Monoclinic Sr3Ni2Au6Sn3 from first principles

The starting structure is that of Sr3Au8Sn3 (C2/m), with the Au on one of its sites replaced by Ni.

VASP relaxed the atoms and the lattice in PBE, with PBE PAW potentials (Ni_pv, Sr_sv, Sn_d, Au), a 520 eV cutoff, Gaussian smearing of 0.1 eV and 6×6×6 k-points along the computed cell's own vectors. The spins are collinear and spin–orbit coupling is left out, so no moment has an orbital part. An atom's moment is the part within a sphere round it, so the atoms' moments needn't add up to the cell's.

Computing times, on virtual CPUs of a shared Intel Xeon server
Method | k-points | Work | Runs | Total CPU time
PBE (VASP) | 6×6×6 | 1 cell of 14 atoms, relaxed | 6 | 28 h
A total includes any relaxation, mostly from another method's geometry, and further runs for band edges, spin states, other properties or references, whose cells and meshes can differ.

The PBE formation energy is against the pure elements, each relaxed by the same method, and has no fitted corrections. In a test on known compounds, such values lay typically 0.05 eV per atom from measured enthalpies, and over 0.18 in one case of ten. It doesn't show whether the crystal is stable against other compounds.

The crystal is monoclinic, C2/m (No. 12), with a = 17.079 Å, b = 4.530 Å, c = 9.873 Å, β = 124.1°. These and the sites are of the conventional cell, and the computed one has 14 atoms.

Element | Site | Position | Spin moment in PBE (μB)
Ni | 4i | 0.1284, 0, 0.8336 | 0.00
Sr | 4i | 0.3048, 0, 0.3430 | 0.00
Sr | 2a | 0, 0, 0 | 0.00
Sn | 2c | 0, 0, 1/2 | 0.00
Sn | 4i | 0.6862, 0, 0.0154 | 0.00
Au | 4i | 0.1157, 0, 0.3803 | 0.00
Au | 4i | 0.4849, 0, 0.2891 | 0.00
Au | 4i | 0.6515, 0, 0.2600 | 0.00

Net spin moment of the 14-atom cell: PBE gives 0.00 μB
Formation energy: PBE gives −0.499 eV/atom
Volume: PBE gives 22.60 Å³ per atom

In PBE the state given has no atom with a moment of 0.1 μB or more, and no gap or one of under 0.1 eV. Its spins started with sizes of 1.5 μB on Ni. The crystal was first relaxed from a start with parallel spins, and two other patterns of signs were then tried at that geometry. Both ended with much the same moments as the first. An order that wasn't tried may lie lower. The relaxation kept the symmetry of the atoms and their starting spins. Any distortions of under 0.02 Å were then averaged out.